Relaxed structures: Zr3FeCu

In Zr3FeCu, every Zr atom was replaced by Ti, Nb or Hf. Each began in the structure of Zr3FeCu, and the atoms and the lattice relaxed within its symmetry.

Zr3FeCu (Fmmm), relaxed in PBEsol (VASP):
{"group": "Fmmm", "cell": {"a": 5.617, "b": 8.855, "c": 14.392}, "sites": [["Cu", "8g", 0.2043, 0, 0], ["Fe", "8f", 0.25, 0.25, 0.25], ["Zr", "8i", 0, 0, 0.1929], ["Zr", "16m", 0, 0.1755, 0.3896]]}

Ti3FeCu (Fmmm), relaxed in PBEsol (VASP):
{"group": "Fmmm", "cell": {"a": 5.27, "b": 8.124, "c": 13.627}, "sites": [["Cu", "8g", 0.213, 0, 0], ["Fe", "8f", 0.25, 0.25, 0.25], ["Ti", "8i", 0, 0, 0.1955], ["Ti", "16m", 0, 0.1796, 0.3892]]}

Nb3FeCu (Fmmm), relaxed in PBEsol (VASP):
{"group": "Fmmm", "cell": {"a": 5.191, "b": 8.397, "c": 14.224}, "sites": [["Cu", "8g", 0.2116, 0, 0], ["Fe", "8f", 0.25, 0.25, 0.25], ["Nb", "8i", 0, 0, 0.1899], ["Nb", "16m", 0, 0.1722, 0.3907]]}

Hf3FeCu (Fmmm), relaxed in PBEsol (VASP):
{"group": "Fmmm", "cell": {"a": 5.555, "b": 8.72, "c": 14.322}, "sites": [["Cu", "8g", 0.2055, 0, 0], ["Fe", "8f", 0.25, 0.25, 0.25], ["Hf", "8i", 0, 0, 0.1948], ["Hf", "16m", 0, 0.1756, 0.3896]]}

Nb3FeCu (Fmmm), held on the lattice of Zr3FeCu, relaxed in r2SCAN (VASP):
{"group": "Fmmm", "cell": {"a": 5.696, "b": 8.913, "c": 14.513}, "sites": [["Cu", "8g", 0.212, 0, 0], ["Fe", "8f", 0.25, 0.25, 0.25], ["Nb", "8i", 0, 0, 0.1953], ["Nb", "16m", 0, 0.1598, 0.3813]]}

Nb3FeCu (Fmmm), held on the lattice of Zr3FeCu, relaxed in PBEsol (VASP):
{"group": "Fmmm", "cell": {"a": 5.617, "b": 8.854, "c": 14.392}, "sites": [["Cu", "8g", 0.2123, 0, 0], ["Fe", "8f", 0.25, 0.25, 0.25], ["Nb", "8i", 0, 0, 0.1947], ["Nb", "16m", 0, 0.1612, 0.3826]]}
